Computed properties of In4BAl3N8 (Cm)

In4BAl3N8 was derived from In4GaAl3N8 (Cm; itself made from AlN by substitution) by replacing Ga by B.

Structure relaxed by PBE in the program VASP. Relaxed separately: the machine-learned potential PET-MAD-S 1.6.

Computing times, on virtual CPUs of a shared server
Method | k-points | One run
PBE (VASP) | 7×5×7 | 3.3 min on 4 CPUs
PET-MAD-S 1.6 | n/a | under 1 s on 1 CPU
One run is the wall time to compute the 16-atom cell from scratch, at fixed geometry with those k-points, plus any analysis of its bands, orbitals and charges, which differs between methods.

A machine-learned potential finds that this structure, once disturbed, distorts and gains at least 74 meV per atom.

Band gap (eV): PBE gives 0.71
Formation energy (eV/atom): PBE gives −0.338, PET-MAD-S 1.6 gives −0.548
Volume per atom (Å³): PBE gives 12.65, PET-MAD-S 1.6 gives 12.31
Harmonic-mean electron mass (m_e): PBE gives 0.155

In PBE the gap is direct; the valence edge is mainly N p; the conduction edge is mainly N s, In s and N p.

At 0 K, PET-MAD-S 1.6 finds it unstable, with imaginary vibration at the zone centre (down to 404i cm⁻¹).

data_In4BAl3N8
_symmetry_space_group_name_H-M 'Cm'
_symmetry_Int_Tables_number 8
_cell_length_a 22.143
_cell_length_b 3.312
_cell_length_c 5.7
_cell_angle_alpha 90
_cell_angle_beta 104.48
_cell_angle_gamma 90
loop_
_atom_site_label
_atom_site_fract_x
_atom_site_fract_y
_atom_site_fract_z
N1 0.2806 0 0.6345
N2 0.9078 0 0.5451
N3 0.7927 0 0.0873
N4 0.419 0 0.1048
N5 0.5139 0 0.8869
N6 0.1657 0 0.8445
N7 0.0156 0 0.3361
N8 0.6548 0 0.3288
Al1 0.8847 0 0.2086
Al2 0.2557 0 0.9204
Al3 0.9932 0 0.6631
B1 0.4896 0 0.1406
In1 0.3782 0 0.7167
In2 0.7527 0 0.403
In3 0.6187 0 0.9576
In4 0.117 0 0.462